Relaxed structures: CaIrIn2

Films of CaIrIn2 were cut with (001), (010) or (110) faces. Each has the bulk's composition, and bare surfaces. Indices refer to the conventional cell of the ordered crystal (Cmcm). The in-plane lattice was held at the bulk's, and all atoms relaxed.

The (001) surface of CaIrIn2 (Cmcm), 8.0 Å film, relaxed in r2SCAN (VASP):
8
Lattice="5.6736 -0.0042 0 -1.5929 3.946 0 0 0 20.1999" pbc="T T F"
In 3.308 1.335 6.584
Ca 0.613 0.247 8
Ir 1.957 3.084 8.084
In 3.437 1.387 9.737
In 0.644 2.554 10.462
Ir 2.124 0.857 12.116
Ca 3.468 3.694 12.2
In 0.773 2.606 13.616

The (001) surface of CaIrIn2 (Cmcm), 8.0 Å film, relaxed in PBEsol (Quantum ESPRESSO):
8
Lattice="5.6031 -0.0008 0 -1.5708 3.8912 0 0 0 20.1999" pbc="T T F"
In 3.29 1.328 6.59
Ca 0.619 0.25 8.027
Ir 1.931 3.042 8.096
In 3.412 1.377 9.738
In 0.621 2.513 10.462
Ir 2.101 0.848 12.104
Ca 3.413 3.641 12.173
In 0.742 2.562 13.61

The (010) surface of CaIrIn2 (Cmcm), 10.4 Å film, relaxed in r2SCAN (VASP):
16
Lattice="8.0319 0 0 0 4.2553 0 0 0 22.0425" pbc="T T F"
Ca 6.024 0 6.62
In 0.476 2.128 7.342
In 3.54 2.128 7.342
Ir 2.008 0 8.067
Ir 6.024 2.128 8.585
In 4.415 0 9.511
In 7.633 0 9.511
Ca 2.008 2.128 10.364
Ca 6.024 2.128 11.679
In 0.399 0 12.531
In 3.617 0 12.531
Ir 2.008 2.128 13.458
Ir 6.024 0 13.976
In 4.492 2.128 14.7
In 7.556 2.128 14.7
Ca 2.008 0 15.423

The (010) surface of CaIrIn2 (Cmcm), 10.4 Å film, relaxed in PBEsol (Quantum ESPRESSO):
16
Lattice="7.983 0 0 0 4.1963 0 0 0 22.0425" pbc="T T F"
Ca 5.987 0 6.665
In 0.468 2.098 7.367
In 3.524 2.098 7.367
Ir 1.996 0 8.103
Ir 5.987 2.098 8.607
In 4.386 0 9.539
In 7.588 0 9.539
Ca 1.996 2.098 10.362
Ca 5.987 2.098 11.68
In 0.395 0 12.504
In 3.597 0 12.504
Ir 1.996 2.098 13.435
Ir 5.987 0 13.939
In 4.459 2.098 14.675
In 7.515 2.098 14.675
Ca 1.996 0 15.378
